Relaxed structures: Li2NbF6

In Li2NbF6, every Nb atom was replaced by Zr or Hf. Each began in the structure of Li2NbF6, and the atoms and the lattice relaxed within its symmetry.

Li2NbF6 (P-31m), relaxed in WC (GPAW):
{"group": "P-31m", "cell": {"a": 4.981, "c": 4.593}, "sites": [["F", "6k", 0, 0.3221, 0.2526], ["Li", "2d", "1/3", "2/3", 0.5], ["Nb", "1a", 0, 0, 0]]}

Li2NbF6 (P-31m), relaxed in r2SCAN+D3(BJ) (our DFT code):
{"group": "P-31m", "cell": {"a": 4.882, "c": 4.589}, "sites": [["F", "6k", 0, 0.3282, 0.2562], ["Li", "2d", "1/3", "2/3", 0.5], ["Nb", "1a", 0, 0, 0]]}

Li2NbF6 (P-31m), relaxed in SCAN+rVV10 (VASP):
{"group": "P-31m", "cell": {"a": 4.853, "c": 4.574}, "sites": [["F", "6k", 0, 0.3302, 0.2566], ["Li", "2d", "1/3", "2/3", 0.5], ["Nb", "1a", 0, 0, 0]]}

Li2NbF6 (P-31m), relaxed in HSE06 (our DFT code):
{"group": "P-31m", "cell": {"a": 4.946, "c": 4.642}, "sites": [["F", "6k", 0, 0.3218, 0.2549], ["Li", "2d", "1/3", "2/3", 0.5], ["Nb", "1a", 0, 0, 0]]}

Li2ZrF6 (P-31m), relaxed in WC (SIESTA):
{"group": "P-31m", "cell": {"a": 5.003, "c": 4.64}, "sites": [["F", "6k", 0, 0.3276, 0.2557], ["Li", "2d", "1/3", "2/3", 0.5], ["Zr", "1a", 0, 0, 0]]}

Li2HfF6 (P-31m), relaxed in r2SCAN (our DFT code):
{"group": "P-31m", "cell": {"a": 4.943, "c": 4.62}, "sites": [["F", "6k", 0, 0.3292, 0.2559], ["Hf", "1a", 0, 0, 0], ["Li", "2d", "1/3", "2/3", 0.5]]}

Li2HfF6 (P-31m), relaxed in PBEsol (our DFT code):
{"group": "P-31m", "cell": {"a": 4.971, "c": 4.622}, "sites": [["F", "6k", 0, 0.3273, 0.2552], ["Hf", "1a", 0, 0, 0], ["Li", "2d", "1/3", "2/3", 0.5]]}

Li2HfF6 (P-31m), relaxed in WC (GPAW):
{"group": "P-31m", "cell": {"a": 5.007, "c": 4.64}, "sites": [["F", "6k", 0, 0.3259, 0.2542], ["Hf", "1a", 0, 0, 0], ["Li", "2d", "1/3", "2/3", 0.5]]}

Li2HfF6 (P-31m), relaxed in r2SCAN+D3(BJ) (our DFT code):
{"group": "P-31m", "cell": {"a": 4.917, "c": 4.606}, "sites": [["F", "6k", 0, 0.3307, 0.2562], ["Hf", "1a", 0, 0, 0], ["Li", "2d", "1/3", "2/3", 0.5]]}

Li2HfF6 (P-31m), relaxed in SCAN+rVV10 (VASP):
{"group": "P-31m", "cell": {"a": 4.874, "c": 4.575}, "sites": [["F", "6k", 0, 0.3307, 0.2558], ["Hf", "1a", 0, 0, 0], ["Li", "2d", "1/3", "2/3", 0.5]]}
